Crystal record: MgZnI4 (P2/m)

MgZnI4 was derived from MgZnCl4 (P2/m; itself made from MgCl2 by substitution) by replacing Cl by I.

How was it computed?
Structure relaxed by PBE+D3(BJ) in the program VASP. Also run on that structure: the hybrid HSE06@PBE (GPAW). Relaxed separately: the machine-learned potential MACE-MPA-0+D3(BJ).

Computing times, on virtual CPUs of a shared server
Method | k-points | One run
PBE+D3(BJ) (VASP) | 4×6×4 | not given
rSCAN (GPAW) | 4×6×4 | 4.2 min on 6 CPUs
HSE06@PBE (GPAW) | 2×4×2 | 69 s on 2 CPUs
MACE-MPA-0+D3(BJ) | n/a | under 1 s on 1 CPU
One run is the wall time to compute the 6-atom cell from scratch, at fixed geometry with those k-points, plus any analysis of its bands, orbitals and charges, which differs between methods.

Spin-orbit coupling is left out of the properties listed below, though the crystal holds I. The formation energy's elemental references include the I2 molecule.

Where are the atoms?
The crystal is monoclinic (P2/m). Its primitive cell in JSON:
{"lattice_angstrom": [[6.7638, 0.0, -0.0062], [0.0, 4.0695, 0.0], [-0.0069, 0.0, 7.0704]], "species": ["Mg", "I", "I", "I", "I", "Zn"], "fractional": [[0.0, 0.0, 0.0], [0.2476, 0.5, 0.1703], [0.7588, 0.0, 0.3378], [0.2412, 0.0, 0.6622], [0.7524, 0.5, 0.8297], [0.0, 0.5, 0.5]]}

What is known of its stability?
At 0 K, PBE+D3(BJ) finds no imaginary vibration at the zone centre.

What does the calculation predict?
Property | PBE+D3(BJ) | HSE06@PBE | MACE-MPA-0+D3(BJ)
Band gap (eV) | 1.96 | 2.83 | n/a
Formation energy (eV/atom) | −1.061 | n/a | −1.101
Volume per atom (Å³) | 32.44 | n/a | 32.50
Mean static permittivity | 11.8 | n/a | n/a
Bulk modulus (GPa) | 19 | n/a | 20

In PBE+D3(BJ) the gap is indirect; the valence edge is mainly I p; the conduction edge is mainly Zn s and I p.